Relaxed structures: IrPt8

Films of IrPt8 were cut with (100) or (110) faces. Each has the bulk's composition, and bare surfaces. Indices refer to the conventional cell of the ordered crystal (I4/mmm). On the cubic axes of the simpler crystal in which Ir and Pt aren't told apart, (100) is of the type {110} and (110) is of the type {100}. The in-plane lattice was held at the bulk's, and all atoms relaxed.

IrPt8 (I4/mmm), relaxed in r2SCAN+SOC (our DFT code):
{"group": "I4/mmm", "cell": {"a": 8.344, "c": 3.928}, "sites": [["Ir", "2a", 0, 0, 0], ["Pt", "8h", 0.165, 0.165, 0.5], ["Pt", "8i", 0, 0.3316, 0]]}

IrPt8 (I4/mmm), relaxed in optB88-vdW (CP2K):
{"group": "I4/mmm", "cell": {"a": 8.427, "c": 3.963}, "sites": [["Ir", "2a", 0, 0, 0], ["Pt", "8h", 0.165, 0.165, 0.5], ["Pt", "8i", 0, 0.3315, 0]]}

The (100) surface of IrPt8 (I4/mmm), 8.3 Å film, relaxed in r2SCAN (our DFT code):
18
Lattice="3.9211 0 0 0 8.345 0 0 0 19.9453" pbc="T T F"
Pt 0 2.827 6.585
Pt 0 5.518 6.585
Pt 0 0 6.673
Pt 1.961 1.43 7.795
Ir 1.961 4.173 7.758
Pt 1.961 6.915 7.795
Pt 0 2.795 9.29
Pt 0 5.55 9.29
Pt 0 0 9.365
Pt 1.961 4.173 10.581
Pt 1.961 1.377 10.656
Pt 1.961 6.968 10.656
Ir 0 0 12.188
Pt 0 2.743 12.15
Pt 0 5.602 12.15
Pt 1.961 4.173 13.272
Pt 1.961 1.346 13.36
Pt 1.961 6.999 13.36

The (100) surface of IrPt8 (I4/mmm), 8.3 Å film, relaxed in PBEsol (our DFT code):
18
Lattice="3.9001 0 0 0 8.3004 0 0 0 19.9453" pbc="T T F"
Pt 0 2.805 6.611
Pt 0 5.496 6.611
Pt 0 0 6.676
Pt 1.95 1.416 7.816
Ir 1.95 4.15 7.788
Pt 1.95 6.885 7.816
Pt 0 2.78 9.299
Pt 0 5.521 9.299
Pt 0 0 9.359
Pt 1.95 1.37 10.647
Pt 1.95 4.15 10.586
Pt 1.95 6.93 10.647
Pt 0 2.734 12.129
Pt 0 5.566 12.129
Ir 0 0 12.158
Pt 1.95 1.346 13.335
Pt 1.95 4.15 13.27
Pt 1.95 6.955 13.335

The (100) surface of IrPt8 (I4/mmm), 8.3 Å film, relaxed in r2SCAN+SOC (our DFT code):
18
Lattice="3.9272 0 0 0 8.3446 0 0 0 19.9453" pbc="T T F"
Pt 0 2.823 6.593
Pt 0 5.521 6.593
Pt 0 0 6.658
Pt 1.964 1.426 7.795
Ir 1.964 4.172 7.787
Pt 1.964 6.918 7.795
Pt 0 0 9.344
Pt 0 2.793 9.291
Pt 0 5.552 9.291
Pt 1.964 4.172 10.602
Pt 1.964 1.38 10.655
Pt 1.964 6.965 10.655
Ir 0 0 12.159
Pt 0 2.746 12.151
Pt 0 5.599 12.151
Pt 1.964 4.172 13.287
Pt 1.964 1.349 13.353
Pt 1.964 6.996 13.353

The (100) surface of IrPt8 (I4/mmm), 8.3 Å film, relaxed in optB88-vdW (CP2K):
18
Lattice="3.9624 0 0 0 8.4273 0 0 0 19.9453" pbc="T T F"
Pt 0 2.849 6.548
Pt 0 5.578 6.548
Pt 0 0 6.613
Pt 1.981 1.435 7.794
Ir 1.981 4.214 7.763
Pt 1.981 6.993 7.794
Pt 0 0 9.344
Pt 0 2.822 9.278
Pt 0 5.606 9.278
Pt 1.981 4.214 10.601
Pt 1.981 1.392 10.667
Pt 1.981 7.035 10.667
Ir 0 0 12.182
Pt 0 2.779 12.151
Pt 0 5.648 12.151
Pt 1.981 4.214 13.332
Pt 1.981 1.364 13.397
Pt 1.981 7.063 13.397

The (110) surface of IrPt8 (I4/mmm), 11.7 Å film, relaxed in r2SCAN (our DFT code):
18
Lattice="6.218 0 0 -1.2363 3.7211 0 0 0 22.7621" pbc="T T F"
Pt 0 0 6.532
Pt 3.743 1.243 6.542
Pt 1.239 2.478 6.542
Pt 1.855 0.616 8.446
Ir -0.618 1.861 8.395
Pt 3.127 3.105 8.446
Pt 0 0 10.366
Pt 3.754 1.247 10.389
Pt 1.227 2.474 10.389
Pt 1.846 0.613 12.373
Pt -0.618 1.861 12.396
Pt 3.136 3.108 12.373
Pt 3.745 1.244 14.316
Pt 1.237 2.477 14.316
Ir 0 0 14.367
Pt 1.857 0.617 16.22
Pt -0.618 1.861 16.23
Pt 3.124 3.104 16.22

The (110) surface of IrPt8 (I4/mmm), 11.7 Å film, relaxed in PBEsol (our DFT code):
18
Lattice="6.1847 0 0 -1.2297 3.7011 0 0 0 22.7621" pbc="T T F"
Pt 0 0 6.559
Pt 3.719 1.236 6.567
Pt 1.236 2.465 6.567
Ir -0.615 1.851 8.416
Pt 1.843 0.612 8.46
Pt 3.112 3.089 8.46
Pt 0 0 10.376
Pt 3.73 1.239 10.394
Pt 1.225 2.462 10.394
Pt 1.839 0.611 12.368
Pt -0.615 1.851 12.386
Pt 3.116 3.09 12.368
Ir 0 0 14.346
Pt 3.726 1.238 14.302
Pt 1.229 2.463 14.302
Pt 1.851 0.615 16.195
Pt -0.615 1.851 16.203
Pt 3.104 3.086 16.195

The (110) surface of IrPt8 (I4/mmm), 11.7 Å film, relaxed in r2SCAN+SOC (our DFT code):
18
Lattice="6.2187 -0.003 0 -1.2382 3.7268 0 0 0 22.7621" pbc="T T F"
Pt 0 0 6.538
Pt 3.743 1.244 6.546
Pt 1.237 2.48 6.546
Pt 1.856 0.617 8.445
Ir -0.619 1.863 8.402
Pt 3.125 3.107 8.445
Pt 0 0 10.371
Pt 3.75 1.246 10.39
Pt 1.23 2.478 10.39
Pt 1.849 0.614 12.372
Pt -0.619 1.863 12.391
Pt 3.131 3.109 12.372
Pt 3.744 1.244 14.317
Pt 1.236 2.48 14.317
Ir 0 0 14.36
Pt 1.856 0.617 16.217
Pt -0.619 1.863 16.224
Pt 3.124 3.107 16.217

The (110) surface of IrPt8 (I4/mmm), 11.7 Å film, relaxed in optB88-vdW (CP2K):
18
Lattice="6.2797 -0.0013 0 -1.2493 3.7603 0 0 0 22.7621" pbc="T T F"
Pt 0 0 6.476
Pt 3.78 1.256 6.483
Pt 1.251 2.503 6.483
Pt 1.872 0.622 8.416
Ir -0.625 1.88 8.373
Pt 3.158 3.137 8.416
Pt 0 0 10.359
Pt 3.788 1.259 10.379
Pt 1.242 2.5 10.379
Pt 1.867 0.62 12.383
Pt -0.625 1.88 12.403
Pt 3.164 3.139 12.383
Pt 3.783 1.257 14.346
Pt 1.248 2.502 14.346
Ir 0 0 14.389
Pt 1.875 0.623 16.279
Pt -0.625 1.88 16.286
Pt 3.155 3.136 16.279
